Relaxed structures: Nb13Pd3

In Nb13Pd3, one Nb atom in 26 (site 5 of 7) was replaced by Mo or Hf. All runs used one cell of 32 atoms, in which the atoms and the lattice relaxed.

Nb13Pd3 (Amm2), relaxed in r2SCAN:
{"group": "Amm2", "cell": {"a": 6.612, "b": 9.267, "c": 9.101}, "sites": [["Nb", "2a", 0, 0, 0.0006], ["Nb", "2a", 0, 0, 0.4979], ["Nb", "2b", 0.5, 0, 0.5096], ["Nb", "4c", 0.2508, 0, 0.7514], ["Nb", "4d", 0, 0.2432, 0.7501], ["Nb", "4e", 0.5, 0.2416, 0.2462], ["Nb", "8f", 0.2483, 0.2496, 0.5024], ["Pd", "2b", 0.5, 0, 0.9944], ["Pd", "4c", 0.2474, 0, 0.2562]]}

Nb13Pd3 (Amm2), relaxed in PBEsol:
{"group": "Amm2", "cell": {"a": 6.561, "b": 9.167, "c": 9.037}, "sites": [["Nb", "2a", 0, 0, 0.0004], ["Nb", "2a", 0, 0, 0.4982], ["Nb", "2b", 0.5, 0, 0.5092], ["Nb", "4c", 0.2503, 0, 0.7513], ["Nb", "4d", 0, 0.2437, 0.7498], ["Nb", "4e", 0.5, 0.2429, 0.2466], ["Nb", "8f", 0.2483, 0.2496, 0.5024], ["Pd", "2b", 0.5, 0, 0.9948], ["Pd", "4c", 0.2478, 0, 0.2561]]}

Nb13Pd3 (Amm2), relaxed in r2SCAN+rVV10:
{"group": "Amm2", "cell": {"a": 6.594, "b": 9.239, "c": 9.073}, "sites": [["Nb", "2a", 0, 0, 0.0009], ["Nb", "2a", 0, 0, 0.4979], ["Nb", "2b", 0.5, 0, 0.5094], ["Nb", "4c", 0.2509, 0, 0.7514], ["Nb", "4d", 0, 0.2434, 0.7502], ["Nb", "4e", 0.5, 0.2415, 0.2461], ["Nb", "8f", 0.2484, 0.2496, 0.5023], ["Pd", "2b", 0.5, 0, 0.9947], ["Pd", "4c", 0.2476, 0, 0.256]]}

Nb13Pd3 (Amm2), relaxed in HSE06:
{"group": "Amm2", "cell": {"a": 6.584, "b": 9.271, "c": 9.044}, "sites": [["Nb", "2a", 0, 0, 0.4988], ["Nb", "2a", 0, 0, 0.9997], ["Nb", "2b", 0.5, 0, 0.5108], ["Nb", "4c", 0.2512, 0, 0.7515], ["Nb", "4d", 0, 0.242, 0.7505], ["Nb", "4e", 0.5, 0.24, 0.2455], ["Nb", "8f", 0.2478, 0.2492, 0.5022], ["Pd", "2b", 0.5, 0, 0.9941], ["Pd", "4c", 0.246, 0, 0.2563]]}

Mo substituting for Nb (site 5 of 7) in Nb13Pd3 (Amm2), 1 in 26, relaxed in r2SCAN:
32
Lattice="0 -0.0008 9.0929 0 -9.2523 0.0008 6.6021 -4.6258 -4.546" pbc="T T T"
Nb 4.942 -9.262 -2.263
Pd 4.981 -4.624 -2.22
Pd 3.304 -9.249 -0.052
Nb 1.622 -6.935 -0.009
Nb 4.96 -6.935 0.022
Nb 1.646 -2.316 0.021
Nb 0 -0.004 0.012
Nb 4.988 -11.562 0.06
Nb 3.306 -4.618 0.093
Nb 3.297 -11.473 2.24
Nb 3.301 -7.021 2.238
Pd 1.621 -9.251 2.327
Pd 4.989 -9.256 2.329
Nb 0 -6.875 2.272
Nb 1.66 -4.636 2.283
Nb 4.961 -4.608 2.293
Nb 0 -2.391 2.275
Nb 4.98 -11.561 4.538
Pd 3.298 -4.623 4.494
Nb 0 -0.011 4.517
Nb 3.296 -9.244 4.64
Nb 1.614 -6.936 4.606
Nb 4.956 -6.942 4.568
Nb 0 -4.624 4.555
Nb 1.642 -2.309 4.568
Nb 1.641 -9.235 6.839
Mo 0 -7.057 6.815
Nb 3.305 -6.847 6.786
Nb 3.301 -2.395 6.784
Nb 0 -2.249 6.822
Pd 1.613 -4.631 6.875
Nb 0 -4.629 9.066

Mo substituting for Nb (site 5 of 7) in Nb13Pd3 (Amm2), 1 in 26, relaxed in PBEsol:
32
Lattice="0 -0.002 9.0325 0 -9.1488 0.002 6.552 -4.5734 -4.5152" pbc="T T T"
Nb 4.907 -9.156 -2.247
Pd 4.945 -4.572 -2.206
Pd 3.279 -9.147 -0.044
Nb 1.612 -6.856 -0.005
Nb 4.924 -6.857 0.023
Nb 1.632 -2.29 0.021
Nb 0 -0.002 0.007
Nb 4.948 -11.432 0.057
Nb 3.281 -4.567 0.087
Nb 3.273 -11.356 2.229
Nb 3.275 -6.932 2.226
Pd 4.952 -9.155 2.315
Pd 1.607 -9.148 2.312
Nb 0 -6.801 2.257
Nb 1.645 -4.583 2.268
Nb 4.923 -4.558 2.278
Nb 0 -2.359 2.258
Nb 4.94 -11.432 4.512
Nb 4.92 -6.866 4.539
Nb 0 -4.574 4.524
Pd 3.273 -4.573 4.471
Nb 1.628 -2.283 4.538
Nb 0 -0.008 4.493
Nb 3.271 -9.142 4.604
Nb 1.604 -6.859 4.573
Nb 3.279 -6.783 6.744
Nb 3.277 -2.359 6.741
Nb 1.629 -9.133 6.795
Mo 0 -6.974 6.768
Pd 1.6 -4.581 6.83
Nb 0 -2.229 6.775
Nb 0 -4.58 9.01

Mo substituting for Nb (site 5 of 7) in Nb13Pd3 (Amm2), 1 in 26, relaxed in r2SCAN+rVV10:
32
Lattice="0 -0.0008 9.0641 0 -9.2237 0.0008 6.5833 -4.6114 -4.5317" pbc="T T T"
Nb 4.928 -9.233 -2.255
Pd 4.965 -4.61 -2.214
Pd 3.295 -9.22 -0.047
Nb 1.619 -6.914 -0.009
Nb 4.946 -6.914 0.021
Nb 1.641 -2.308 0.02
Nb 0 -0.004 0.014
Nb 4.973 -11.525 0.058
Nb 3.297 -4.603 0.091
Nb 3.288 -11.436 2.232
Nb 3.291 -7 2.231
Pd 1.618 -9.222 2.318
Pd 4.973 -9.228 2.32
Nb 0 -6.856 2.265
Nb 1.656 -4.622 2.276
Nb 4.945 -4.594 2.286
Nb 0 -2.381 2.268
Nb 4.965 -11.526 4.523
Nb 0 -4.61 4.543
Pd 3.289 -4.609 4.484
Nb 0 -0.01 4.503
Nb 3.287 -9.216 4.623
Nb 1.61 -6.914 4.59
Nb 4.942 -6.92 4.553
Nb 1.637 -2.303 4.553
Nb 1.638 -9.207 6.818
Mo 0 -7.032 6.794
Nb 3.295 -6.825 6.764
Nb 3.292 -2.389 6.762
Nb 0 -2.244 6.8
Pd 1.611 -4.617 6.852
Nb 0 -4.615 9.037

Mo substituting for Nb (site 5 of 7) in Nb13Pd3 (Amm2), 1 in 26, relaxed in HSE06:
32
Lattice="0 0.0002 9.0297 0 -9.2608 -0.0002 6.5748 -4.6305 -4.515" pbc="T T T"
Nb 4.92 -9.273 -2.248
Pd 4.963 -4.628 -2.203
Pd 3.29 -9.256 -0.055
Nb 1.611 -6.939 -0.014
Nb 4.942 -6.938 0.018
Nb 1.638 -2.321 0.019
Nb 0 -0.008 0.009
Nb 4.973 -11.576 0.062
Nb 3.293 -4.62 0.105
Nb 3.282 -11.468 2.216
Nb 3.289 -7.039 2.215
Pd 1.611 -9.258 2.311
Pd 4.972 -9.264 2.311
Nb 0 -6.873 2.256
Nb 1.655 -4.643 2.267
Nb 4.939 -4.611 2.277
Nb 0 -2.405 2.262
Nb 4.964 -11.569 4.501
Nb 4.937 -6.951 4.533
Nb 0 -4.626 4.515
Pd 3.284 -4.625 4.46
Nb 1.633 -2.308 4.533
Nb 0 -0.016 4.492
Nb 3.282 -9.25 4.62
Nb 1.602 -6.946 4.577
Nb 3.292 -6.838 6.731
Nb 3.286 -2.409 6.73
Nb 1.636 -9.242 6.792
Mo 0 -7.07 6.771
Pd 1.603 -4.634 6.826
Nb 0 -2.241 6.777
Nb 0 -4.63 9.009

Hf substituting for Nb (site 5 of 7) in Nb13Pd3 (Amm2), 1 in 26, relaxed in r2SCAN:
32
Lattice="0 -0.0006 9.136 0 -9.2595 0.0007 6.6276 -4.6294 -4.5677" pbc="T T T"
Nb 4.967 -9.249 -2.269
Pd 4.981 -4.639 -2.224
Pd 3.314 -9.267 -0.055
Nb 4.945 -11.592 -0.03
Nb 4.99 -6.942 0.026
Nb 1.635 -2.316 0.024
Nb 1.672 -6.947 0.069
Nb 3.308 -4.643 0.08
Nb 3.322 -11.517 2.252
Pd 1.647 -9.269 2.344
Pd 4.962 -9.248 2.341
Nb 3.313 -7.015 2.254
Nb 0 -6.89 2.29
Nb 1.66 -4.62 2.299
Nb 4.956 -4.634 2.288
Nb 0 -2.365 2.286
Nb 1.683 -6.963 4.538
Pd 3.314 -4.638 4.513
Nb 4.956 -11.578 4.638
Nb 0 -9.253 4.557
Nb 3.32 -9.273 4.648
Nb 4.992 -6.947 4.592
Nb 0 -4.641 4.573
Nb 1.637 -2.312 4.594
Nb 3.305 -6.887 6.82
Nb 3.315 -2.386 6.821
Nb 1.671 -9.264 6.856
Hf 0 -6.927 6.858
Pd 1.666 -4.619 6.909
Nb 0 -2.25 6.856
Nb 0 -9.254 9.132
Nb 0 -4.634 9.127

Hf substituting for Nb (site 5 of 7) in Nb13Pd3 (Amm2), 1 in 26, relaxed in PBEsol:
32
Lattice="0 0.0012 9.0644 0 -9.1678 -0.0012 6.5744 -4.5845 -4.5328" pbc="T T T"
Nb 4.931 -9.16 -2.253
Pd 4.934 -4.592 -2.209
Pd 3.286 -9.174 -0.053
Nb 4.907 -11.478 -0.027
Nb 4.948 -6.873 0.024
Nb 1.624 -2.294 0.023
Nb 1.656 -6.877 0.064
Nb 3.282 -4.596 0.076
Nb 3.294 -11.415 2.235
Nb 3.287 -6.933 2.238
Pd 1.641 -9.175 2.323
Pd 4.915 -9.153 2.32
Nb 0 -6.826 2.268
Nb 1.643 -4.576 2.28
Nb 4.921 -4.589 2.268
Nb 0 -2.337 2.265
Nb 0 -9.163 4.52
Nb 1.667 -6.893 4.506
Nb 0 -4.592 4.535
Pd 3.289 -4.589 4.479
Nb 4.918 -11.461 4.596
Nb 3.293 -9.179 4.608
Nb 4.95 -6.878 4.555
Nb 1.627 -2.288 4.557
Nb 1.653 -9.173 6.8
Hf 0 -6.855 6.801
Nb 3.281 -6.83 6.768
Nb 3.287 -2.348 6.771
Nb 0 -2.231 6.799
Pd 1.66 -4.568 6.853
Nb 0 -9.163 9.06
Nb 0 -4.585 9.055

Hf substituting for Nb (site 5 of 7) in Nb13Pd3 (Amm2), 1 in 26, relaxed in r2SCAN+rVV10:
32
Lattice="0 -0.001 9.1078 0 -9.2293 0.001 6.6085 -4.6142 -4.5534" pbc="T T T"
Nb 4.952 -9.219 -2.26
Pd 4.963 -4.623 -2.22
Pd 3.304 -9.237 -0.05
Nb 4.931 -11.554 -0.028
Nb 4.975 -6.92 0.025
Nb 1.631 -2.309 0.023
Nb 1.667 -6.925 0.068
Nb 3.298 -4.627 0.078
Nb 3.312 -11.479 2.245
Nb 3.304 -6.992 2.247
Pd 1.645 -9.238 2.335
Pd 4.944 -9.218 2.332
Nb 0 -6.869 2.283
Nb 1.656 -4.605 2.293
Nb 4.942 -4.619 2.282
Nb 0 -2.356 2.279
Nb 0 -9.223 4.541
Nb 1.678 -6.94 4.525
Pd 3.305 -4.623 4.503
Nb 4.941 -11.541 4.622
Nb 3.31 -9.242 4.632
Nb 4.977 -6.924 4.577
Nb 0 -4.625 4.563
Nb 1.634 -2.305 4.579
Nb 1.667 -9.234 6.837
Hf 0 -6.904 6.838
Nb 3.296 -6.865 6.799
Nb 3.305 -2.378 6.8
Nb 0 -2.245 6.835
Pd 1.664 -4.604 6.885
Nb 0 -9.225 9.108
Nb 0 -4.619 9.097

Hf substituting for Nb (site 5 of 7) in Nb13Pd3 (Amm2), 1 in 26, relaxed in HSE06:
32
Lattice="0 -0.0022 9.0892 0 -9.2603 0.0023 6.5997 -4.629 -4.5435" pbc="T T T"
Nb 4.944 -9.248 -2.255
Pd 4.972 -4.64 -2.211
Pd 3.301 -9.27 -0.056
Nb 4.923 -11.598 -0.038
Nb 4.976 -6.94 0.028
Nb 0 -4.634 0.002
Nb 1.621 -2.32 0.022
Nb 1.666 -6.946 0.076
Nb 3.293 -4.644 0.091
Nb 3.308 -11.502 2.238
Nb 3.298 -7.03 2.239
Pd 1.628 -9.271 2.335
Pd 4.951 -9.247 2.334
Nb 0 -6.88 2.282
Nb 1.656 -4.619 2.288
Nb 4.93 -4.633 2.276
Nb 0 -2.377 2.275
Nb 0 -9.256 4.541
Nb 1.677 -6.969 4.506
Nb 0 -4.645 4.542
Pd 3.299 -4.641 4.487
Nb 4.934 -11.577 4.621
Nb 3.307 -9.275 4.637
Nb 4.978 -6.951 4.568
Nb 1.624 -2.311 4.571
Nb 1.67 -9.264 6.822
Hf 0 -6.937 6.827
Nb 3.292 -6.873 6.781
Nb 3.302 -2.401 6.782
Nb 0 -2.237 6.824
Pd 1.648 -4.618 6.878
Nb 0 -9.257 9.076
